Relaxed structures: Ag3AuS2

In Ag3AuS2, every S atom was replaced by Se or Te. Each began in the structure of Ag3AuS2, and the atoms and the lattice relaxed within its symmetry.

Ag3AuS2 (R32), relaxed in vdW-DF3-opt2 (Quantum ESPRESSO):
{"group": "R32", "cell": {"a": 7.569, "c": 8.474}, "sites": [["Ag", "9d", 0, 0.6132, 0], ["Au", "3a", 0, 0, 0], ["S", "6c", 0, 0, 0.2725]]}

Ag3AuSe2 (R32), relaxed in vdW-DF3-opt2 (Quantum ESPRESSO):
{"group": "R32", "cell": {"a": 7.813, "c": 8.597}, "sites": [["Ag", "9d", 0, 0.6377, 0], ["Au", "3a", 0, 0, 0], ["Se", "6c", 0, 0, 0.2823]]}

Ag3AuTe2 (R32), relaxed in vdW-DF3-opt2 (Quantum ESPRESSO):
{"group": "R32", "cell": {"a": 8.142, "c": 8.958}, "sites": [["Ag", "9d", 0, 0.6579, 0], ["Au", "3a", 0, 0, 0], ["Te", "6c", 0, 0, 0.2895]]}

Ag3AuSe2 (R32), held on the lattice of Ag3AuS2, relaxed in vdW-DF3-opt2 (Quantum ESPRESSO):
{"group": "R32", "cell": {"a": 7.571, "c": 8.47}, "sites": [["Ag", "9d", 0, 0.6407, 0], ["Au", "3a", 0, 0, 0], ["Se", "6c", 0, 0, 0.2845]]}
